Relaxed structures: W4S3Se5

Biaxial strain was applied to W4S3Se5 in the (0001) plane. Positive strain is tensile. The atoms and the rest of the lattice relaxed, so that the only stress is the imposed one.

W4S3Se5 (P3m1), -2% biaxial strain in the (0001) plane, relaxed in PBE+D3(BJ) (VASP):
{"group": "P3m1", "cell": {"a": 3.167, "c": 25.247}, "sites": [["S", "1b", "1/3", "2/3", 0.4398], ["S", "1c", "2/3", "1/3", 0.1919], ["S", "1c", "2/3", "1/3", 0.6876], ["Se", "1b", "1/3", "2/3", 0.3091], ["Se", "1b", "1/3", "2/3", 0.8046], ["Se", "1b", "1/3", "2/3", 0.9417], ["Se", "1c", "2/3", "1/3", 0.0612], ["Se", "1c", "2/3", "1/3", 0.5569], ["W", "1b", "1/3", "2/3", 0.1302], ["W", "1b", "1/3", "2/3", 0.6259], ["W", "1c", "2/3", "1/3", 0.378], ["W", "1c", "2/3", "1/3", 0.8732]]}

W4S3Se5 (P3m1), -1% biaxial strain in the (0001) plane, relaxed in PBE+D3(BJ) (VASP):
{"group": "P3m1", "cell": {"a": 3.199, "c": 25.156}, "sites": [["S", "1b", "1/3", "2/3", 0.4395], ["S", "1c", "2/3", "1/3", 0.1916], ["S", "1c", "2/3", "1/3", 0.6874], ["Se", "1b", "1/3", "2/3", 0.3093], ["Se", "1b", "1/3", "2/3", 0.8048], ["Se", "1b", "1/3", "2/3", 0.9414], ["Se", "1c", "2/3", "1/3", 0.0614], ["Se", "1c", "2/3", "1/3", 0.5572], ["W", "1b", "1/3", "2/3", 0.1302], ["W", "1b", "1/3", "2/3", 0.6259], ["W", "1c", "2/3", "1/3", 0.378], ["W", "1c", "2/3", "1/3", 0.8732]]}

W4S3Se5 (P3m1), +1% biaxial strain in the (0001) plane, relaxed in PBE+D3(BJ) (VASP):
{"group": "P3m1", "cell": {"a": 3.264, "c": 24.975}, "sites": [["S", "1b", "1/3", "2/3", 0.439], ["S", "1c", "2/3", "1/3", 0.1911], ["S", "1c", "2/3", "1/3", 0.6869], ["Se", "1b", "1/3", "2/3", 0.3098], ["Se", "1b", "1/3", "2/3", 0.8054], ["Se", "1b", "1/3", "2/3", 0.9409], ["Se", "1c", "2/3", "1/3", 0.0618], ["Se", "1c", "2/3", "1/3", 0.5577], ["W", "1b", "1/3", "2/3", 0.1301], ["W", "1b", "1/3", "2/3", 0.626], ["W", "1c", "2/3", "1/3", 0.378], ["W", "1c", "2/3", "1/3", 0.8732]]}

W4S3Se5 (P3m1), +2% biaxial strain in the (0001) plane, relaxed in PBE+D3(BJ) (VASP):
{"group": "P3m1", "cell": {"a": 3.296, "c": 24.888}, "sites": [["S", "1b", "1/3", "2/3", 0.4388], ["S", "1c", "2/3", "1/3", 0.1908], ["S", "1c", "2/3", "1/3", 0.6867], ["Se", "1b", "1/3", "2/3", 0.31], ["Se", "1b", "1/3", "2/3", 0.8056], ["Se", "1b", "1/3", "2/3", 0.9407], ["Se", "1c", "2/3", "1/3", 0.062], ["Se", "1c", "2/3", "1/3", 0.558], ["W", "1b", "1/3", "2/3", 0.1301], ["W", "1b", "1/3", "2/3", 0.626], ["W", "1c", "2/3", "1/3", 0.378], ["W", "1c", "2/3", "1/3", 0.8732]]}

W4S3Se5 (P3m1), +2% biaxial strain in the (0001) plane, other dimensions held, relaxed in PBE+D3(BJ) (VASP):
{"group": "P3m1", "cell": {"a": 3.296, "c": 25.063}, "sites": [["S", "1b", "1/3", "2/3", 0.4384], ["S", "1c", "2/3", "1/3", 0.1904], ["S", "1c", "2/3", "1/3", 0.6863], ["Se", "1b", "1/3", "2/3", 0.3104], ["Se", "1b", "1/3", "2/3", 0.8061], ["Se", "1b", "1/3", "2/3", 0.9403], ["Se", "1c", "2/3", "1/3", 0.0624], ["Se", "1c", "2/3", "1/3", 0.5584], ["W", "1b", "1/3", "2/3", 0.13], ["W", "1b", "1/3", "2/3", 0.626], ["W", "1c", "2/3", "1/3", 0.378], ["W", "1c", "2/3", "1/3", 0.8732]]}
